Relaxed structures: LiPN2

In LiPN2, every Li atom was replaced by Na or Cu. Each began in the structure of LiPN2, and the atoms and the lattice relaxed within its symmetry.

LiPN2 (I-42d), relaxed in LDA (Quantum ESPRESSO):
{"group": "I-42d", "cell": {"a": 4.47, "c": 7.254}, "sites": [["Li", "4b", 0, 0, 0.5], ["N", "8d", 0.1731, 0.25, 0.125], ["P", "4a", 0, 0, 0]]}

NaPN2 (I-42d), relaxed in LDA (Quantum ESPRESSO):
{"group": "I-42d", "cell": {"a": 4.922, "c": 6.967}, "sites": [["N", "8d", 0.1285, 0.25, 0.125], ["Na", "4b", 0, 0, 0.5], ["P", "4a", 0, 0, 0]]}
